Relaxed structures: In2AlAs3

In In2AlAs3, one Al atom in 4 was replaced by Si, Fe or Pb. All runs used one cell of 24 atoms, in which the atoms and the lattice relaxed.

In2AlAs3 (P21), relaxed in r2SCAN:
{"group": "P2_1", "cell": {"a": 4.199, "b": 6.913, "c": 11.123, "beta": 100.87}, "sites": [["Al", "2a", 0.1109, 0.4994, 0.2214], ["As", "2a", 0.1109, 0.1427, 0.2215], ["As", "2a", 0.2163, 0.619, 0.4323], ["As", "2a", 0.4387, 0.1143, 0.8779], ["In", "2a", 0.2226, 0.9998, 0.4453], ["In", "2a", 0.4454, 0.4983, 0.8911]]}

In2AlAs3 (P21), relaxed in PBEsol:
{"group": "P2_1", "cell": {"a": 4.191, "b": 6.89, "c": 11.085, "beta": 100.88}, "sites": [["Al", "2a", 0.111, 0.4995, 0.2211], ["As", "2a", 0.1109, 0.1419, 0.2214], ["As", "2a", 0.2166, 0.6193, 0.4326], ["As", "2a", 0.4386, 0.1145, 0.8781], ["In", "2a", 0.2225, 0.0001, 0.4453], ["In", "2a", 0.4453, 0.4982, 0.8911]]}

Si substituting for Al in In2AlAs3 (P21), 1 in 4, relaxed in r2SCAN:
24
Lattice="-4.2554 -0.0141 6.8634 -4.254 0.0158 -6.8625 -2.1252 -10.8758 0.0239" pbc="T T T"
As -4.256 -2.391 -4.409
As -6.355 -6.156 -4.208
In -6.378 -1.177 -3.457
Al -6.372 -8.465 -3.406
In -4.255 -4.806 -3.387
As -6.366 -8.463 -0.944
As -8.508 -4.709 -0.822
As -6.381 -1.378 -0.779
As -2.13 -1.383 -0.782
As -4.255 -4.644 -0.735
In -8.495 -9.691 0.018
In -4.263 -9.708 0.036
In -6.403 -6.005 0.038
In -2.105 -6.019 0.023
Al -8.509 -2.416 0.001
Si -4.258 -2.361 -0.032
As -4.256 -2.42 2.383
As -8.504 -9.54 2.675
As -4.255 -9.533 2.687
As -6.405 -6.171 2.666
In -4.25 -4.88 3.408
In -6.387 -1.193 3.403
Al -6.387 -8.483 3.467
As -6.392 -8.504 5.928

Si substituting for Al in In2AlAs3 (P21), 1 in 4, relaxed in PBEsol:
24
Lattice="-4.2463 -0.014 6.8342 -4.2457 0.0154 -6.8338 -2.121 -10.8407 0.0234" pbc="T T T"
As -4.248 -2.384 -4.386
As -6.337 -6.134 -4.193
Al -6.358 -8.442 -3.397
In -4.248 -4.79 -3.366
In -6.364 -1.171 -3.444
As -6.351 -8.43 -0.936
As -8.491 -4.694 -0.832
As -6.359 -1.371 -0.776
As -2.136 -1.377 -0.78
As -4.246 -4.638 -0.725
In -8.472 -9.658 0.014
In -4.259 -9.677 0.037
In -6.396 -5.981 0.039
In -2.096 -6.001 0.018
Al -8.493 -2.404 -0.002
Si -4.249 -2.356 -0.031
As -4.247 -2.408 2.38
As -8.486 -9.511 2.66
As -4.246 -9.503 2.676
As -6.396 -6.148 2.658
In -4.24 -4.867 3.379
In -6.376 -1.187 3.385
Al -6.374 -8.462 3.451
As -6.379 -8.483 5.911

Fe substituting for Al in In2AlAs3 (P21), 1 in 4, spin-polarized, relaxed in r2SCAN:
24
Lattice="-4.2053 0.0001 6.9074 -4.2057 0.0005 -6.9077 -2.102 -10.8996 0.0002" pbc="T T T"
As -4.207 -2.407 -4.433
As -6.31 -6.185 -4.274
Al -6.308 -8.491 -3.452
In -4.205 -4.852 -3.445
In -6.321 -1.192 -3.433
As -6.305 -8.494 -0.987
As -8.409 -4.71 -0.816
As -4.207 -4.677 -0.808
As -2.108 -1.352 -0.781
As -6.306 -1.349 -0.78
In -8.412 -9.721 0.008
In -4.202 -9.724 0.007
In -6.303 -6.047 0
In -2.107 -6.041 0.002
Al -8.412 -2.402 0.008
Fe -4.206 -2.39 -0.005
As -4.206 -2.419 2.424
As -6.306 -6.181 2.633
As -8.408 -9.569 2.662
As -4.205 -9.57 2.661
Al -6.306 -8.486 3.453
In -4.205 -4.847 3.461
In -6.297 -1.192 3.473
As -6.307 -8.486 5.918

Fe substituting for Al in In2AlAs3 (P21), 1 in 4, spin-polarized, relaxed in PBEsol:
24
Lattice="-4.1834 -0.0005 6.8753 -4.1844 -0.0028 -6.8759 -2.0962 -10.8455 -0.0019" pbc="T T T"
As -4.183 -2.389 -4.402
As -6.278 -6.148 -4.256
Al -6.28 -8.457 -3.442
In -4.188 -4.821 -3.411
In -6.299 -1.194 -3.402
As -6.277 -8.458 -0.981
As -8.372 -4.691 -0.822
As -4.193 -4.603 -0.78
As -6.238 -1.373 -0.761
As -2.133 -1.377 -0.763
In -8.374 -9.691 0.001
In -4.184 -9.697 -0.003
In -6.268 -6.019 -0.007
In -2.112 -6.008 -0.004
Al -8.368 -2.387 0.009
Fe -4.186 -2.369 -0.012
As -4.178 -2.401 2.358
As -8.367 -9.533 2.643
As -4.188 -9.533 2.64
As -6.279 -6.141 2.618
Al -6.276 -8.448 3.428
In -4.186 -4.805 3.435
In -6.247 -1.195 3.471
As -6.281 -8.449 5.891

Pb substituting for Al in In2AlAs3 (P21), 1 in 4, relaxed in r2SCAN:
24
Lattice="-4.2805 -0.0207 6.9682 -4.2659 0.0031 -6.9593 -2.1595 -11.0492 0.021" pbc="T T T"
As -4.265 -2.454 -4.377
As -6.439 -6.295 -4.281
Al -6.423 -8.621 -3.455
In -4.286 -4.982 -3.507
In -6.448 -1.192 -3.511
As -6.431 -8.686 -0.974
As -4.322 -4.998 -0.877
As -6.716 -1.22 -0.86
As -1.847 -1.206 -0.853
As -8.551 -4.82 -0.747
Pb -4.286 -2.356 -0.133
In -8.599 -9.805 0.05
In -4.227 -9.765 0.035
In -6.45 -6.231 0.028
In -2.144 -6.125 0.036
Al -8.543 -2.51 0.107
As -4.285 -2.525 2.614
As -8.56 -9.697 2.713
As -4.294 -9.694 2.7
As -6.41 -6.296 2.669
Al -6.424 -8.607 3.503
In -6.371 -1.194 3.47
In -4.291 -4.987 3.562
As -6.408 -8.56 5.979

Pb substituting for Al in In2AlAs3 (P21), 1 in 4, relaxed in PBEsol:
24
Lattice="-4.2668 -0.0216 6.9415 -4.2486 0 -6.9304 -2.1569 -11.0161 0.0198" pbc="T T T"
As -6.418 -6.278 -4.267
As -4.246 -2.452 -4.338
In -4.273 -4.974 -3.491
In -6.428 -1.194 -3.503
Al -6.402 -8.602 -3.442
As -6.407 -8.663 -0.965
As -4.317 -4.975 -0.87
As -6.707 -1.211 -0.861
As -1.837 -1.202 -0.847
As -8.521 -4.815 -0.747
Pb -4.278 -2.337 -0.154
In -4.212 -9.737 0.038
In -6.43 -6.218 0.031
In -2.143 -6.1 0.032
In -8.568 -9.776 0.053
Al -8.512 -2.519 0.126
As -4.272 -2.52 2.585
As -8.532 -9.675 2.704
As -4.282 -9.669 2.69
As -6.389 -6.277 2.662
Al -6.405 -8.588 3.491
In -4.277 -4.97 3.542
In -6.341 -1.193 3.458
As -6.39 -8.533 5.964
